Crystal record: Ba2HfBiO6 (R-3)

This crystal was built from Ca2HfBiO6 (R3) by replacing Ca by Ba.

How was it computed?
We optimised the atoms and lattice with plane-wave PBEsol in VASP, keeping the symmetry. For comparison we relaxed it with the machine-learned potential SevenNet-l3i5 and rMS-RPBEl (VASP).

Computing times, on virtual CPUs of a shared AMD EPYC server
Method | k-points | One run
PBEsol (VASP) | 7×7×7 | 4.7 min on 2 CPUs
r2SCAN (VASP) | 7×7×7 | 2.8 min on 16 CPUs
rMS-RPBEl (VASP) | 7×7×7 | 2.5 min on 16 CPUs
SevenNet-l3i5 | n/a | 1.6 s on 1 CPU
One run is the wall time to compute the 10-atom cell from scratch, at fixed geometry with those k-points, plus any analysis of its bands, orbitals and charges, which differs between methods.

A machine-learned potential finds that this structure, once disturbed, distorts and gains at least 11 meV per atom. rMS-RPBEl is a regularised meta-GGA “made simple”, meant for molecules on metals. The density of states is a broadened average over interpolated bands, and can be 20% or more from the value at the Fermi level itself.

Where are the atoms?
The crystal is trigonal (R-3). Its primitive cell in extended XYZ format, in Å:
10
Lattice="-1.7402 3.0142 -4.876 3.4805 0 -4.876 -1.7402 -3.0142 -4.876" pbc="T T T"
O -0.073 2.713 -7.867
O -2.313 -1.42 -7.867
O 2.386 -1.294 -7.867
O 0.573 -1.594 -5.347
O 1.094 1.294 -5.347
O -1.667 0.301 -5.347
Ba 0 0 -0.518
Ba 0 0 -7.821
Hf 0 0 -4.169
Bi 0 0 -11.483

What does the calculation predict?
Property | PBEsol | SevenNet-l3i5 | rMS-RPBEl
Formation energy (eV/atom) | −2.676 | −2.554 | −2.404
Volume per atom (Å³) | 15.35 | 16.03 | 15.96
Density of states at E_F (states/eV per atom) | 0.25 | n/a | 0.24

It has no band gap in PBEsol, and the states at the Fermi level are mainly O p and Bi s. The hybrid HSE06 in the program VASP has no result, as it failed a test of convergence.

What is known of its stability?
At 0 K, SevenNet-l3i5 finds it unstable against strain.